Relaxed structures: CsYO2

One point defect at a time was put into CsYO2: O vacancy; O interstitial; Li interstitial. The perfect cell has 32 atoms. Its lattice was held, and the atoms relaxed.

A neutral O vacancy in CsYO2 (P63/mmc), 32-atom cell, spin-polarized, relaxed in PBEsol (VASP):
{"group": "P3m1", "cell": {"a": 7.012, "c": 13.495}, "sites": [["Cs", "1a", 0, 0, 0.2497], ["Cs", "1c", "2/3", "1/3", 0.7483], ["Cs", "3d", 0.0013, 0.5006, 0.2462], ["Cs", "3d", 0.169, 0.338, 0.755], ["O", "1a", 0, 0, 0.918], ["O", "1c", "2/3", "1/3", 0.0846], ["O", "1c", "2/3", "1/3", 0.4155], ["O", "3d", 0.1641, 0.3281, 0.4202], ["O", "3d", 0.1672, 0.3345, 0.0832], ["O", "3d", 0.5014, 0.0029, 0.9185], ["O", "3d", 0.5017, 0.0033, 0.5801], ["Y", "1b", "1/3", "2/3", 0.5019], ["Y", "1b", "1/3", "2/3", 0.9994], ["Y", "3d", 0.3338, 0.1669, 0.0006], ["Y", "3d", 0.343, 0.1715, 0.4961]]}

A neutral O interstitial in CsYO2 (P63/mmc), 32-atom cell, relaxed in PBEsol (VASP):
33
Lattice="7.012 0 0 -3.506 6.0726 0 0 0 13.4952" pbc="T T T"
Y 0.025 6.058 0.005
O 1.759 1.009 1.091
O 5.265 1.005 1.091
O 0.009 4.047 1.091
O 3.511 4.046 1.09
Cs -0.097 2.08 3.34
Cs 3.397 2.076 3.29
Cs -1.853 5.129 3.29
Cs 1.649 5.12 3.361
O 5.078 1.074 5.511
O -0.144 4.174 5.511
O 1.542 1.134 5.598
O 3.258 4.192 5.55
Y 4.979 3.198 6.515
Y 3.334 0.099 6.694
Y 6.843 0.099 6.711
Y 1.582 3.133 6.711
O 3.405 2.152 7.715
O -0.478 2.3 7.684
O -1.914 5.084 7.715
O 1.595 5.152 7.823
O 0.602 1.676 8.392
Cs 3.536 4.031 9.963
Cs 5.345 1.005 10.09
Cs 0.049 3.978 10.09
Cs 1.973 0.885 10.358
O 1.754 5.06 12.348
O 0.029 2.008 12.356
O 3.534 2.028 12.384
O -1.742 5.034 12.384
Y -1.743 3.031 13.463
Y 1.765 3.04 13.476
Y 3.509 6.06 13.476

A neutral Li interstitial in CsYO2 (P63/mmc), 32-atom cell, relaxed in PBEsol (VASP):
{"group": "P3m1", "cell": {"a": 7.012, "c": 13.495}, "sites": [["Cs", "1a", 0, 0, 0.2186], ["Cs", "1c", "2/3", "1/3", 0.7612], ["Cs", "3d", 0.1671, 0.3342, 0.7588], ["Cs", "3d", 0.501, 0.002, 0.2569], ["Li", "1a", 0, 0, 0.4009], ["O", "1a", 0, 0, 0.5906], ["O", "1a", 0, 0, 0.9221], ["O", "1c", "2/3", "1/3", 0.0868], ["O", "1c", "2/3", "1/3", 0.433], ["O", "3d", 0.0104, 0.5052, 0.589], ["O", "3d", 0.1552, 0.3104, 0.4247], ["O", "3d", 0.1674, 0.3347, 0.085], ["O", "3d", 0.5008, 0.0016, 0.9211], ["Y", "1b", "1/3", "2/3", 0.0049], ["Y", "1b", "1/3", "2/3", 0.5051], ["Y", "3d", 0.3365, 0.1683, 0.0016], ["Y", "3d", 0.3419, 0.171, 0.5162]]}
